Crystal record: Pb6HgSe7 (I4/mmm)

This crystal was built from Pb6CdTe7 (I4/mmm; itself made from PbTe by substitution) by replacing Te by Se, then replacing Cd by Hg.

How was it computed?
The geometry is from r2SCAN (our DFT code, 500 eV cutoff) under symmetry constraints. Values from the hybrid HSE06 (our DFT code) and PBEsol (our DFT code) follow a separate relaxation.

Computing times, on virtual CPUs of a shared AMD EPYC server
Method | k-points | One run
r2SCAN (our DFT code) | 7×7×7 | 1.9 min on 2 CPUs
PBEsol (our DFT code) | 7×7×7 | 2.2 min on 1 CPU
mBEEF (VASP) | 7×7×7 | not given
r2SCAN+rVV10 (our DFT code) | 7×7×7 | 1.7 min on 2 CPUs
HSE06 (our DFT code) | 4×4×4 | 55 s on 8 CPUs
One run is the wall time to compute the 14-atom cell from scratch, at fixed geometry with those k-points, plus any analysis of its bands, orbitals and charges, which differs between methods. Semilocal runs correct the energies, forces and stresses of HSE06 (our DFT code) for a coarse k-mesh, and a single run's time leaves them out.

A machine-learned potential finds that this structure, once disturbed, distorts and gains at least 11 meV per atom. Spin-orbit coupling is left out of the properties listed below, though the crystal holds Hg and Pb. The HSE06 k-mesh is coarse, which can put its gap about 0.05 eV off. The density of states is a broadened average over interpolated bands, and can be 20% or more from the value at the Fermi level itself.

What does the calculation predict?
Method | Band gap (eV) | Formation energy (eV/atom) | Volume per atom (Å³) | Density of states within 0.4 eV of E_F (states/eV per atom)
r2SCAN | 0.22 | −0.587 | 28.82 | n/a
HSE06 | 0.54 | −0.524 | 28.78 | n/a
PBEsol | 0.00 | −0.461 | 27.70 | 0.11

The tight-binding model GFN1-xTB disagrees on the volume per atom, giving 25.63 Å³.

What is known of its stability?
At 0 K, r2SCAN finds it unstable, with imaginary vibration at the zone centre (down to 44i cm⁻¹).

Where are the atoms?
The crystal is tetragonal (I4/mmm). Its primitive cell in extended XYZ format, in Å:
14
Lattice="-3.0788 0 -3.0788 3.0788 0 -3.0788 -3.0788 -21.2817 0" pbc="T T T"
Hg 0 0 -3.079
Se -3.079 -18.494 -3.079
Se 0 0 0
Se 0 -2.788 -3.079
Se -3.079 -6.062 -3.079
Se 0 -9.046 -3.079
Se -3.079 -12.236 -3.079
Se 0 -15.22 -3.079
Pb -3.079 -2.885 -3.079
Pb 0 -6.026 -3.079
Pb -3.079 -9.068 -3.079
Pb 0 -12.214 -3.079
Pb -3.079 -15.256 -3.079
Pb 0 -18.396 -3.079